Relaxed structures from a DFT study of Sc on Si's site in Si2ON2 (Cmc21)

They can include metastable forms and reference structures, such as a clean host or a free molecule. Learned potentials proposed many of the starting structures, and made any amorphous part.

A periodic cell (N64O32ScSi63, charge -1), relaxed in r2SCAN:
160
Lattice="-8.8846 0 9.712 8.8846 0 9.712 -8.8846 11.0019 0" pbc="T T T"
N -6.318 7.501 0.734
Si -2.972 1.94 2.441
Si -1.575 4.67 2.413
Si -6.005 7.417 2.42
Si -7.312 10.153 2.415
O -4.432 7.098 2.701
O -8.904 9.906 2.737
N 1.979 0.685 3.148
N -2.001 0.709 3.166
N -2.523 3.448 3.168
N -6.94 6.182 3.177
N -6.398 8.909 3.198
Si -1.583 0.848 4.828
Si 1.574 0.826 4.814
Si -6.007 3.589 4.822
Si -2.87 3.601 4.845
Si -1.566 6.346 4.843
Si -11.759 9.096 4.847
Si -7.311 6.322 4.853
Si -6.019 9.07 4.856
O -0.003 1.147 5.05
O -4.44 3.945 5.08
O -8.882 6.657 5.101
O -4.448 9.404 5.113
N -6.339 2.07 5.537
N -2.477 2.099 5.6
N 2.478 2.066 5.603
N -6.948 4.808 5.604
N -1.94 4.839 5.599
N -6.385 7.559 5.611
N -2.495 7.582 5.605
N -10.847 10.347 5.603
N -6.948 10.321 5.596
Si -5.991 1.913 7.221
Si -2.842 1.947 7.272
Si 2.84 1.918 7.272
Si -7.314 4.648 7.283
Si -1.564 4.695 7.27
Si 1.571 4.679 7.271
Si -11.752 7.434 7.279
Si -6.022 7.414 7.281
Si -2.872 7.434 7.279
Si -10.469 10.188 7.275
Si -7.325 10.173 7.266
Si -1.58 10.194 7.297
O -4.41 1.649 7.495
O 4.414 1.608 7.503
O -8.896 4.336 7.522
O 0.002 4.372 7.512
O -4.445 7.105 7.526
O -8.898 9.848 7.506
N -6.92 0.663 7.8
N -1.938 0.696 8.037
N 1.92 0.678 8.032
N -6.387 3.409 8.042
N -2.441 3.437 8.035
N 2.461 3.419 8.029
N -10.827 6.192 8.038
N -6.95 6.17 8.029
N -1.941 6.197 8.035
N 1.954 6.175 8.025
N -11.389 8.945 8.034
N -6.401 8.93 8.023
N -2.508 8.942 8.037
Si -1.593 0.849 9.716
Si 1.558 0.831 9.707
Sc -7.459 0.984 9.701
Si -5.907 3.633 9.708
Si -2.83 3.627 9.698
Si 2.82 3.593 9.701
Si 5.909 3.613 9.706
Si -10.471 6.327 9.713
Si -7.32 6.317 9.703
Si 1.575 6.328 9.697
Si -1.552 6.356 9.705
Si -14.927 9.051 9.702
Si -11.774 9.092 9.707
Si -6.033 9.08 9.696
Si -2.885 9.085 9.708
Si 7.12 0.901 9.752
O -4.36 4.133 9.83
O 4.359 4.065 9.907
O 0.013 6.729 9.931
O -13.345 9.403 9.931
O -4.461 9.41 9.94
O -0.014 1.174 9.965
O -8.894 6.634 9.962
O -9.238 1.498 10.157
N 6.041 2.063 10.448
N 1.845 4.797 10.448
N -6.392 7.567 10.442
N -2.53 2.098 10.472
N 2.511 2.065 10.457
N -6.074 2.189 10.532
N -10.861 4.811 10.459
N -6.918 4.826 10.459
N -1.87 4.836 10.466
N -11.388 7.581 10.465
N -2.502 7.578 10.462
N -15.893 10.165 10.488
N -10.849 10.339 10.466
N -6.964 10.318 10.45
N -1.989 10.338 10.468
Si 2.825 1.925 12.147
Si -7.302 4.657 12.126
Si -1.564 4.698 12.149
Si 1.548 4.684 12.133
Si -11.753 7.434 12.141
Si -6.016 7.412 12.112
Si -2.872 7.44 12.136
Si -10.456 10.181 12.136
Si -7.328 10.163 12.126
Si -1.584 10.207 12.135
Si -5.922 1.949 12.169
Si -2.848 1.94 12.164
O -8.885 4.348 12.362
O -0.009 4.358 12.445
O -4.442 7.09 12.368
O -8.894 9.799 12.359
O 4.37 1.597 12.523
O -4.379 1.59 12.564
N -1.884 0.704 12.888
N 1.878 0.685 12.867
N -6.377 3.445 12.923
N -2.498 3.463 12.898
N 2.485 3.452 12.865
N -10.812 6.193 12.88
N -6.948 6.18 12.874
N -1.942 6.207 12.896
N -6.37 8.927 12.851
N -11.395 8.951 12.895
N -2.507 8.951 12.886
Si -7.308 6.325 14.548
Si -6.016 9.058 14.526
Si -1.555 0.842 14.575
Si 1.573 0.817 14.563
Si -6.019 3.581 14.58
Si -2.874 3.593 14.572
Si -1.571 6.343 14.571
Si -11.758 9.096 14.571
O 0.01 1.174 14.845
O -4.445 3.906 14.841
O -8.878 6.666 14.804
O -4.45 9.406 14.797
N -6.996 10.257 15.233
N -2.492 2.083 15.32
N -6.947 4.822 15.317
N -1.952 4.836 15.328
N -6.363 7.548 15.293
N -2.49 7.591 15.32
N -10.834 10.338 15.327
Si -7.31 10.155 16.932
Si -2.897 1.935 16.986
Si -1.584 4.674 17.004
Si -6.008 7.417 16.974
O -4.435 7.089 17.221
O -8.894 9.861 17.232
N -6.397 8.91 17.722
N -2.007 0.687 17.764
N -2.541 3.446 17.753

A periodic cell (N64O32ScSi63, charge -2, atomic moments summing to 0.5 μB), relaxed in r2SCAN:
160
Lattice="-8.8846 0 9.712 8.8846 0 9.712 -8.8846 11.0019 0" pbc="T T T"
N -6.337 7.53 0.736
O -0.294 1.194 1.273
Si -2.907 1.923 2.412
Si -1.572 4.667 2.412
Si -6.014 7.439 2.419
Si -10.434 10.22 2.418
Si -7.335 10.178 2.418
O -4.442 7.103 2.692
O -8.895 9.859 2.818
N -2.076 0.657 3.227
N 2.002 0.681 3.182
N -2.493 3.434 3.175
N -6.942 6.193 3.177
N -6.395 8.928 3.194
Si -1.6 0.829 4.847
Si 1.567 0.831 4.827
Si -6.004 3.591 4.832
Si -2.863 3.586 4.845
Si -1.572 6.34 4.842
Si -11.752 9.093 4.838
Si -7.311 6.332 4.852
Si -6.024 9.083 4.852
O -0.015 1.14 5.058
O -4.433 3.941 5.077
O -8.884 6.654 5.1
O -4.448 9.402 5.109
N -6.346 2.08 5.556
N -2.488 2.09 5.617
N 2.466 2.08 5.614
N -6.939 4.821 5.605
N -1.937 4.831 5.599
N -6.393 7.572 5.614
N -2.5 7.574 5.604
N -10.845 10.328 5.627
N -6.948 10.327 5.611
Si -6.023 1.907 7.253
Si -2.864 1.942 7.283
Si 2.843 1.932 7.278
Si -7.311 4.663 7.283
Si -1.567 4.687 7.271
Si 1.572 4.69 7.275
Si -11.758 7.432 7.279
Si -6.022 7.426 7.282
Si -2.873 7.432 7.281
Si -10.471 10.182 7.293
Si -7.324 10.184 7.278
Si -1.586 10.197 7.301
O -4.432 1.648 7.513
O 4.411 1.624 7.513
O -8.893 4.355 7.52
O 0.003 4.37 7.516
O -4.449 7.096 7.52
O -8.896 9.854 7.533
N -6.97 0.681 7.827
N -1.956 0.691 8.048
N 1.915 0.694 8.038
N -6.393 3.427 8.045
N -2.452 3.436 8.039
N 2.471 3.439 8.035
N -10.837 6.189 8.035
N -6.953 6.186 8.031
N -1.945 6.189 8.035
N 1.946 6.19 8.027
N -11.393 8.937 8.043
N -6.395 8.941 8.029
N -2.512 8.931 8.035
Si -1.604 0.842 9.722
Si 1.549 0.837 9.711
Si -5.931 3.625 9.717
Si -2.843 3.62 9.702
Si 2.841 3.595 9.704
Si 5.961 3.576 9.706
Si -10.475 6.331 9.71
Si -7.324 6.336 9.704
Si -1.56 6.35 9.707
Si 1.578 6.34 9.701
Si -14.946 9.093 9.711
Si -11.787 9.091 9.712
Si -6.023 9.091 9.701
Si -2.87 9.101 9.711
Si 7.422 0.899 9.815
Sc -7.666 1.032 9.75
O -4.377 4.11 9.846
O 4.397 3.984 9.933
O 0.009 6.7 9.937
O -13.353 9.414 9.937
O -4.455 9.404 9.948
O -0.026 1.161 9.969
O -8.9 6.657 9.952
N 6.224 2.061 10.434
N -6.398 7.581 10.45
N -2.534 2.094 10.475
N 2.478 2.081 10.456
N -6.153 2.19 10.527
N -10.849 4.818 10.455
N -6.924 4.845 10.458
N -1.885 4.828 10.466
N 1.891 4.817 10.453
N -11.395 7.58 10.467
N -2.507 7.57 10.455
N -15.913 10.201 10.491
N -10.856 10.332 10.474
N -6.956 10.328 10.456
N -1.95 10.311 10.466
Si 2.84 1.937 12.134
Si -7.298 4.669 12.128
Si -1.564 4.694 12.146
Si 1.563 4.691 12.133
Si -11.76 7.43 12.142
Si -6.01 7.423 12.117
Si -2.863 7.446 12.131
Si -10.459 10.184 12.143
Si -7.318 10.181 12.133
Si -5.953 1.95 12.158
Si -2.858 1.94 12.165
O 4.4 1.634 12.413
O -8.879 4.375 12.366
O 0 4.36 12.417
O -4.438 7.098 12.367
O -8.888 9.828 12.362
O -4.396 1.612 12.534
N -1.904 0.701 12.893
N 1.91 0.697 12.879
N -6.384 3.454 12.926
N -2.488 3.457 12.903
N 2.49 3.456 12.874
N -10.827 6.186 12.882
N -6.938 6.191 12.879
N -1.943 6.2 12.895
N -11.389 8.944 12.894
N -6.372 8.937 12.856
N -2.49 8.943 12.886
Si -7.309 6.337 14.55
Si -6.016 9.072 14.533
Si -1.564 0.836 14.581
Si 1.576 0.827 14.571
Si -6.022 3.586 14.583
Si -2.874 3.582 14.579
Si -1.574 6.339 14.569
Si -11.757 9.092 14.571
O 0.005 1.175 14.82
O -4.446 3.909 14.835
O -8.883 6.667 14.795
O -4.446 9.402 14.791
N -6.984 10.275 15.244
N -2.5 2.076 15.328
N -6.943 4.837 15.321
N -1.95 4.832 15.324
N -6.373 7.564 15.3
N -2.495 7.583 15.32
N -10.834 10.328 15.319
Si -7.327 10.178 16.946
Si -2.883 1.904 17.011
Si -1.586 4.67 16.999
Si -6.017 7.439 16.983
O -4.444 7.098 17.222
O -8.902 9.813 17.192
N -2.526 3.441 17.745
N -6.399 8.932 17.728
N -2.016 0.661 17.772

A periodic cell (N64O32ScSi63, charge -3), relaxed in r2SCAN:
160
Lattice="-8.8846 0 9.712 8.8846 0 9.712 -8.8846 11.0019 0" pbc="T T T"
N -6.293 7.499 0.736
O 0.056 0.41 1.841
Si -10.156 10.327 2.343
Si -2.88 1.893 2.421
Si -1.565 4.662 2.41
Si -6.009 7.471 2.436
Si -7.499 10.235 2.4
O -4.431 7.081 2.69
O -8.873 9.449 2.996
N -2.046 0.66 3.239
N -2.493 3.432 3.17
N -6.927 6.195 3.185
N -6.361 8.958 3.177
N 2.118 0.634 3.271
Si -1.578 0.824 4.847
Si -2.854 3.574 4.841
Si -1.565 6.331 4.84
Si -11.724 9.116 4.777
Si -6.022 9.096 4.823
Si 1.6 0.817 4.856
Si -5.999 3.585 4.853
Si -7.298 6.341 4.856
O 0.009 1.129 5.07
O -4.424 3.923 5.085
O -8.873 6.632 5.121
O -4.439 9.396 5.124
N -6.356 2.079 5.589
N -2.477 2.085 5.624
N 2.458 2.096 5.645
N -6.918 4.827 5.616
N -1.93 4.822 5.597
N -6.386 7.582 5.616
N -2.499 7.562 5.595
N -10.832 10.331 5.627
N -6.923 10.323 5.647
Si -6.045 1.897 7.295
Si -2.875 1.929 7.283
Si 2.828 1.941 7.298
Si -7.296 4.668 7.291
Si -1.57 4.678 7.272
Si 1.571 4.692 7.29
Si -11.742 7.437 7.253
Si -6.016 7.431 7.28
Si -2.874 7.423 7.275
Si -10.457 10.179 7.28
Si -7.309 10.175 7.295
Si -1.6 10.168 7.259
O -4.444 1.622 7.524
O 4.4 1.659 7.513
O -8.881 4.357 7.512
O 0 4.359 7.521
O -4.446 7.081 7.515
O -8.884 9.862 7.553
N -7.006 0.687 7.894
N -1.946 0.688 8.045
N -2.475 3.435 8.034
N -10.826 6.186 8.022
N -6.941 6.19 8.039
N -1.937 6.184 8.026
N 1.957 6.189 8.035
N -11.361 8.927 8.036
N -2.515 8.919 8.018
N 1.93 0.687 8.059
N -6.382 3.434 8.057
N 2.464 3.443 8.058
N -6.388 8.934 8.051
Si 7.413 0.88 9.626
Si -1.582 0.834 9.715
Si 1.569 0.831 9.728
Si -5.971 3.591 9.743
Si -2.848 3.608 9.704
Si 2.861 3.587 9.72
Si 6.004 3.553 9.706
Si -10.456 6.322 9.697
Si -7.303 6.34 9.713
Si 1.599 6.333 9.715
Si -1.556 6.354 9.702
Si -14.905 9.064 9.722
Si -11.75 9.073 9.702
Si -6.002 9.087 9.716
Si -2.844 9.115 9.713
Sc -7.76 0.916 9.849
O 4.431 3.939 9.93
O -4.398 4.015 9.904
O -8.883 6.66 9.944
O 0.022 6.674 9.933
O -13.31 9.384 9.915
O -4.438 9.413 9.939
O -0.006 1.155 9.975
N -10.825 4.81 10.447
N -2.498 7.576 10.441
N -1.917 10.33 10.419
N -2.497 2.089 10.464
N 2.493 2.075 10.475
N 6.315 2.051 10.457
N -1.894 4.83 10.453
N 1.917 4.808 10.467
N -6.915 4.853 10.472
N -11.371 7.564 10.461
N -6.381 7.581 10.467
N -15.852 10.147 10.503
N -10.824 10.32 10.463
N -6.941 10.322 10.473
N -6.296 2.184 10.568
Si -2.839 1.95 12.146
Si -7.284 4.665 12.141
Si -1.555 4.714 12.134
Si 1.579 4.697 12.146
Si -11.757 7.417 12.131
Si -5.982 7.421 12.134
Si -2.831 7.508 12.133
Si -10.451 10.176 12.136
Si -7.304 10.173 12.149
Si -5.972 1.925 12.184
Si 2.856 1.933 12.152
O 4.417 1.633 12.411
O -8.871 4.361 12.363
O 0.009 4.366 12.4
O -4.411 7.102 12.368
O -8.879 9.829 12.374
O -4.384 1.651 12.465
N -2.492 9.013 12.833
N -1.899 0.699 12.876
N 1.924 0.69 12.895
N -6.381 3.45 12.945
N 2.493 3.449 12.894
N -2.472 3.468 12.886
N -10.811 6.181 12.877
N -6.925 6.189 12.892
N -1.923 6.219 12.879
N -11.385 8.933 12.878
N -6.363 8.933 12.878
Si -1.563 0.829 14.564
Si 1.582 0.826 14.588
Si -6.021 3.587 14.597
Si -2.871 3.594 14.554
Si -7.297 6.339 14.561
Si -1.562 6.352 14.552
Si -11.762 9.076 14.553
Si -5.992 9.08 14.554
O 0.005 1.171 14.818
O -4.441 3.914 14.832
O -8.876 6.661 14.795
O -4.424 9.405 14.803
N -2.513 2.075 15.289
N -6.938 4.839 15.337
N -1.947 4.835 15.31
N -6.365 7.566 15.309
N -2.481 7.596 15.297
N -10.814 10.306 15.277
N -6.967 10.282 15.273
Si -2.905 1.915 16.964
Si -1.574 4.67 16.984
Si -6.004 7.438 16.989
Si -7.322 10.182 16.979
O -4.427 7.096 17.213
O -8.909 9.821 17.192
N -2.093 0.629 17.677
N -2.502 3.425 17.733
N -6.383 8.929 17.734

A periodic cell (N32O16ScSi31, net moment 1 μB), relaxed in HSE06:
80
Lattice="8.8846 -5.5009 0 -8.8846 -5.5009 0 0 -5.5009 -9.712" pbc="T T T"
Sc 1.392 -15.536 -9.678
Si -2.982 -12.888 -9.708
Si -1.553 -10.192 -9.686
Si 7.113 -10.08 -9.66
Si 2.803 -7.462 -9.706
Si -2.792 -7.404 -9.711
O -4.54 -12.467 -9.564
O 4.541 -12.452 -9.639
O -0.351 -14.942 -9.356
O 0.03 -9.911 -9.441
N 1.987 -11.735 -8.971
N 2.571 -9.017 -8.977
N -1.992 -11.69 -8.941
N 6.965 -11.648 -8.936
N -6.07 -8.873 -8.91
N -2.465 -8.92 -8.938
N 6.054 -8.927 -8.944
N 1.808 -6.359 -8.942
Si 1.59 -11.895 -7.305
Si -1.551 -11.848 -7.285
Si -5.879 -9.102 -7.268
Si -2.801 -9.077 -7.252
Si 2.851 -9.12 -7.282
Si 1.56 -6.373 -7.289
Si -1.565 -6.288 -7.265
Si 5.925 -9.058 -7.243
O 0.014 -12.227 -7.087
O -4.338 -9.446 -6.89
O 4.391 -9.414 -6.87
O -0.013 -6.592 -6.93
N -6.872 -10.351 -6.57
N 1.914 -10.366 -6.557
N -2.506 -13.054 -6.514
N 2.54 -13.106 -6.537
N -1.845 -10.316 -6.525
N 6.9 -10.29 -6.526
N -2.472 -7.552 -6.519
N 2.471 -7.615 -6.532
Si 1.592 -10.218 -4.884
Si -5.991 -7.479 -4.885
Si -2.856 -7.415 -4.852
Si 2.896 -7.443 -4.892
Si -1.556 -4.669 -4.868
Si 1.596 -4.716 -4.903
Si -1.526 -10.159 -4.845
Si 6.044 -7.407 -4.839
O 0.027 -4.393 -4.663
O 0.045 -9.847 -4.561
O -4.435 -7.13 -4.593
O 4.462 -7.121 -4.601
N 1.908 -11.769 -4.186
N 2.559 -8.973 -4.152
N -1.929 -11.658 -4.081
N -6.387 -8.977 -4.122
N -2.454 -8.916 -4.093
N 6.47 -8.903 -4.087
N -1.96 -6.16 -4.087
N 1.968 -6.22 -4.116
Si 3.016 -9.051 -2.517
Si -7.286 -6.421 -2.525
Si 2.855 -3.637 -2.455
Si -2.891 -9.058 -2.436
Si 1.572 -6.383 -2.448
Si -1.568 -6.347 -2.419
Si 7.317 -6.265 -2.404
Si -2.745 -3.566 -2.419
O 0.036 -11.925 -2.15
O -4.459 -9.393 -2.227
O 4.553 -9.353 -2.193
O 0.002 -6.713 -2.218
N 2.175 -10.42 -1.872
N -6.452 -7.639 -1.692
N -2.524 -7.56 -1.657
N 2.492 -7.644 -1.677
N 6.537 -7.586 -1.651
N 1.95 -4.88 -1.684
N -1.888 -4.832 -1.654
N -2.045 -10.312 -1.638
Si 2.994 -7.416 -0.004
Si 1.603 -4.732 0

A periodic cell (N32O16ScSi31, charge -1), relaxed in HSE06:
80
Lattice="8.8846 -5.5009 0 -8.8846 -5.5009 0 0 -5.5009 -9.712" pbc="T T T"
Si -2.984 -12.896 -9.71
Si -1.572 -10.185 -9.695
Si 7.142 -10.092 -9.659
O 4.525 -12.417 -9.601
O -4.535 -12.474 -9.538
O 0.01 -9.897 -9.451
O -0.334 -14.978 -9.288
N 1.967 -11.722 -8.966
N 2.559 -9.007 -8.976
N 6.064 -8.938 -8.956
N -1.992 -11.692 -8.948
N 6.966 -11.661 -8.937
N -6.066 -8.858 -8.905
N -2.491 -8.92 -8.941
N 1.806 -6.353 -8.943
Si 1.586 -11.88 -7.297
Si -1.557 -11.846 -7.29
Si -5.898 -9.085 -7.268
Si -2.819 -9.075 -7.253
Si 2.839 -9.107 -7.281
Si 5.923 -9.063 -7.254
Si 1.563 -6.356 -7.296
Si -1.562 -6.292 -7.266
O 0.007 -12.216 -7.08
O -4.354 -9.433 -6.877
O 4.386 -9.41 -6.887
O -0.011 -6.59 -6.924
N 1.906 -10.353 -6.551
N -6.88 -10.339 -6.562
N -2.508 -13.058 -6.524
N 2.531 -13.092 -6.525
N -1.863 -10.317 -6.53
N 6.89 -10.295 -6.526
N -2.473 -7.554 -6.518
N 2.473 -7.598 -6.533
Si 1.597 -10.207 -4.863
Si -6.007 -7.469 -4.868
Si 2.891 -7.446 -4.884
Si -1.566 -4.665 -4.867
Si 1.592 -4.713 -4.894
Si -1.529 -10.165 -4.847
Si -2.862 -7.418 -4.85
Si 6.032 -7.404 -4.846
O 0.017 -4.385 -4.664
O 0.035 -9.844 -4.581
O -4.437 -7.134 -4.594
O 4.458 -7.088 -4.621
N 1.913 -11.757 -4.175
N 2.567 -8.962 -4.161
N -1.938 -11.661 -4.087
N -6.385 -8.978 -4.118
N -2.457 -8.92 -4.095
N 6.445 -8.904 -4.093
N -1.965 -6.161 -4.089
N 1.954 -6.218 -4.112
Si 2.922 -9.112 -2.484
Si -7.289 -6.357 -2.488
Si -2.885 -9.077 -2.433
Si 1.577 -6.381 -2.437
Si -1.578 -6.341 -2.418
Si 7.33 -6.303 -2.41
Si -2.812 -3.567 -2.424
Si 2.851 -3.619 -2.443
O 0.013 -12.113 -2.194
O -4.454 -9.416 -2.227
O 4.504 -9.359 -2.212
O -0.006 -6.692 -2.211
N 2.013 -10.366 -1.89
N -6.434 -7.632 -1.696
N -2.528 -7.568 -1.661
N 2.495 -7.624 -1.67
N 6.472 -7.583 -1.657
N 1.944 -4.872 -1.68
N -1.922 -4.827 -1.659
N -1.998 -10.32 -1.646
Sc 1.423 -10.03 -0.019
Si 2.98 -7.406 -0.005
Si 1.591 -4.719 0
Si -2.821 -1.896 -0.001
Si 2.798 -1.949 -0.01

A periodic cell (N32O16ScSi31, charge -2, net moment 1 μB), relaxed in HSE06:
80
Lattice="8.8846 -5.5009 0 -8.8846 -5.5009 0 0 -5.5009 -9.712" pbc="T T T"
Sc 1.22 -15.486 -9.689
O 4.505 -12.437 -9.604
Si 7.431 -10.11 -9.62
O -4.498 -12.55 -9.53
O -0.014 -9.888 -9.481
N -1.981 -11.706 -8.969
N 1.958 -11.697 -8.98
N 6.983 -11.706 -8.963
N 2.521 -8.978 -8.994
N 6.236 -8.957 -8.992
N -2.522 -8.939 -8.968
N 1.837 -6.307 -8.954
N 2.732 -14.346 -8.922
O -0.28 -15.311 -8.469
Si -1.561 -11.854 -7.306
Si 1.593 -11.857 -7.307
Si -5.934 -9.077 -7.294
Si -2.834 -9.076 -7.277
Si 2.847 -9.079 -7.31
Si 5.982 -9.091 -7.304
Si -1.532 -6.292 -7.299
Si 1.552 -6.333 -7.314
O 0.013 -12.172 -7.086
O 4.41 -9.372 -7.007
O -4.378 -9.411 -6.923
O 0.001 -6.642 -6.894
N 1.936 -10.335 -6.56
N -2.478 -13.089 -6.538
N 2.519 -13.08 -6.535
N 6.813 -10.36 -6.493
N -6.864 -10.34 -6.547
N -1.9 -10.333 -6.548
N -2.454 -7.572 -6.536
N 2.477 -7.583 -6.546
Si -1.549 -10.184 -4.865
Si 1.595 -10.193 -4.875
Si -6.013 -7.455 -4.878
Si -2.858 -7.442 -4.872
Si 2.883 -7.436 -4.896
Si 6.032 -7.43 -4.869
Si -1.592 -4.694 -4.872
Si 1.579 -4.702 -4.901
O 4.458 -7.098 -4.651
O -0.005 -4.398 -4.679
O 0.022 -9.856 -4.627
O -4.436 -7.144 -4.622
N 1.926 -11.734 -4.177
N 2.544 -8.944 -4.16
N -1.942 -11.687 -4.116
N -6.413 -8.956 -4.121
N -2.474 -8.944 -4.107
N 6.416 -8.931 -4.101
N -1.965 -6.192 -4.092
N 1.957 -6.203 -4.116
Si 2.874 -9.113 -2.47
Si -7.316 -6.331 -2.488
Si -2.88 -9.121 -2.429
Si -1.588 -6.358 -2.428
Si 1.575 -6.36 -2.445
Si 7.31 -6.316 -2.425
Si -2.849 -3.582 -2.434
Si 2.841 -3.588 -2.449
O -0.006 -12.176 -2.253
O -4.47 -9.398 -2.24
O 4.463 -9.375 -2.219
O -0.007 -6.671 -2.211
N 1.935 -10.338 -1.88
N -2.027 -10.365 -1.657
N -6.428 -7.596 -1.704
N -2.515 -7.594 -1.682
N 2.484 -7.601 -1.68
N 6.445 -7.604 -1.678
N -1.956 -4.847 -1.675
N 1.929 -4.845 -1.693
Si -2.94 -7.446 -0.015
Si 2.956 -7.404 -0.012
Si -1.597 -4.692 -0.002
Si 1.571 -4.696 -0.015
Si -2.833 -1.895 -0.017
Si 2.806 -1.917 -0.018

A periodic cell (N32O16ScSi31, charge -3), relaxed in HSE06:
80
Lattice="8.8846 -5.5009 0 -8.8846 -5.5009 0 0 -5.5009 -9.712" pbc="T T T"
Si 2.916 -12.898 -9.691
Sc 1.123 -15.555 -9.58
O -4.44 -12.579 -9.576
O 4.48 -12.474 -9.566
O -0.003 -9.844 -9.506
N -2.539 -14.43 -8.984
N -1.954 -11.665 -8.994
N 1.949 -11.657 -8.963
N 6.998 -11.644 -9.035
N 2.547 -8.958 -8.986
N -2.499 -8.892 -9.003
N 2.595 -14.313 -8.872
N 1.925 -6.304 -8.931
O 0.067 -5.047 -7.89
Si -1.257 -6.134 -7.397
Si -1.572 -11.799 -7.32
Si 1.591 -11.811 -7.288
Si -5.94 -9.05 -7.259
Si 5.996 -9.079 -7.316
Si -2.805 -8.959 -7.305
Si 2.849 -9.006 -7.289
Si 1.395 -6.229 -7.325
O 0.004 -12.138 -7.087
O 4.42 -9.353 -7.036
O -4.357 -9.319 -6.988
O 0.02 -7.004 -6.746
N -2.502 -13.041 -6.572
N -1.9 -10.269 -6.586
N 2.501 -7.512 -6.554
N -2.452 -7.449 -6.615
N 2.505 -13.036 -6.508
N -6.749 -10.341 -6.458
N 1.938 -10.287 -6.546
N 6.843 -10.31 -6.499
Si -2.845 -7.364 -4.968
Si -1.565 -10.134 -4.906
Si 1.583 -10.137 -4.867
Si -6.008 -7.39 -4.858
Si 2.867 -7.388 -4.912
Si 6.014 -7.404 -4.902
Si -1.577 -4.656 -4.888
Si 1.612 -4.663 -4.873
O 0.015 -4.367 -4.678
O 0.003 -9.836 -4.62
O -4.427 -7.08 -4.636
O 4.451 -7.086 -4.628
N -1.95 -11.656 -4.176
N -2.497 -8.885 -4.176
N 1.937 -11.665 -4.141
N -6.428 -8.883 -4.095
N 2.505 -8.887 -4.132
N 6.414 -8.896 -4.117
N -1.955 -6.15 -4.109
N 1.979 -6.156 -4.08
Si -2.903 -9.052 -2.508
Si -7.339 -6.272 -2.456
Si -1.575 -6.315 -2.454
Si 7.267 -6.301 -2.488
Si -2.882 -3.555 -2.455
Si 2.831 -9.077 -2.441
Si 1.593 -6.316 -2.426
Si 2.821 -3.523 -2.436
O -0.041 -12.124 -2.268
O -4.484 -9.295 -2.257
O 4.431 -9.373 -2.233
O 0.004 -6.608 -2.205
N -2.116 -10.348 -1.77
N 1.876 -10.279 -1.809
N -2.467 -7.575 -1.704
N 2.486 -7.558 -1.656
N 6.395 -7.566 -1.712
N -6.449 -7.543 -1.683
N -1.963 -4.807 -1.696
N 1.949 -4.801 -1.677
Si -1.458 -10.092 -0.122
Si -2.876 -7.432 -0.03
Si 1.586 -4.656 -0.001
Si -1.587 -4.644 -0.025
Si 2.848 -1.903 -0.003
Si -2.834 -1.846 -0.026

A periodic cell (N32O16ScSi31, net moment 1 μB), relaxed in HSE06:
80
Lattice="8.8846 -5.5009 0 -8.8846 -5.5009 0 0 -5.5009 -9.712" pbc="T T T"
Si -2.971 -12.888 -9.706
Si 2.981 -12.904 -9.71
Si -1.579 -10.184 -9.696
Si 7.103 -10.109 -9.652
O 4.516 -12.42 -9.629
O -4.536 -12.446 -9.517
O 0.004 -9.892 -9.446
O -0.36 -15.06 -9.205
N 1.968 -11.718 -8.959
N 2.513 -8.974 -8.969
N 6.049 -8.931 -8.959
N -1.986 -11.691 -8.946
N 6.925 -11.672 -8.945
N -6.075 -8.866 -8.895
N -2.504 -8.926 -8.942
N 1.903 -6.268 -8.947
Si 1.58 -11.876 -7.289
Si -1.556 -11.846 -7.284
Si -5.892 -9.071 -7.255
Si 2.837 -9.108 -7.272
Si 5.928 -9.061 -7.251
Si -1.582 -6.295 -7.286
Si -2.814 -9.079 -7.249
Si 1.577 -6.335 -7.232
O 0.007 -12.223 -7.081
O 0.001 -6.619 -7.065
O -4.353 -9.428 -6.872
O 4.384 -9.413 -6.902
N 1.892 -10.342 -6.552
N -2.511 -13.058 -6.523
N 2.533 -13.085 -6.523
N -6.87 -10.333 -6.548
N -1.857 -10.317 -6.526
N 6.9 -10.301 -6.532
N -2.458 -7.559 -6.514
N 2.495 -7.583 -6.534
Si 1.589 -10.204 -4.861
Si -6.003 -7.464 -4.867
Si 2.912 -7.442 -4.871
Si -1.565 -4.668 -4.869
Si 1.598 -4.713 -4.872
Si -1.528 -10.158 -4.842
Si -2.861 -7.417 -4.849
Si 6.048 -7.401 -4.843
O 0.022 -4.4 -4.672
O 0.036 -9.825 -4.568
O -4.437 -7.125 -4.593
O 4.472 -7.081 -4.608
N 1.893 -11.765 -4.185
N 2.58 -8.965 -4.173
N -1.918 -11.66 -4.084
N -6.377 -8.978 -4.115
N -2.468 -8.92 -4.09
N 6.455 -8.904 -4.098
N -1.959 -6.163 -4.091
N 1.957 -6.226 -4.102
Si 2.946 -9.129 -2.503
Si -7.294 -6.363 -2.502
Si -2.889 -9.074 -2.43
Si 1.562 -6.406 -2.429
Si -1.585 -6.34 -2.42
Si 7.334 -6.297 -2.405
Si -2.794 -3.564 -2.431
Si 2.851 -3.645 -2.447
O 0.02 -12.09 -2.15
O -4.457 -9.417 -2.204
O 4.519 -9.344 -2.213
O -0.017 -6.713 -2.201
N 2.055 -10.392 -1.903
N -6.449 -7.649 -1.7
N -2.545 -7.56 -1.659
N 6.482 -7.583 -1.662
N 1.944 -4.892 -1.677
N -1.914 -4.827 -1.661
N -1.99 -10.31 -1.642
N 2.443 -7.678 -1.641
Sc 1.372 -9.843 -0.137
Si 2.853 -1.991 -0.056
Si 1.572 -4.727 -0.003
Si -2.834 -1.914 -0.013
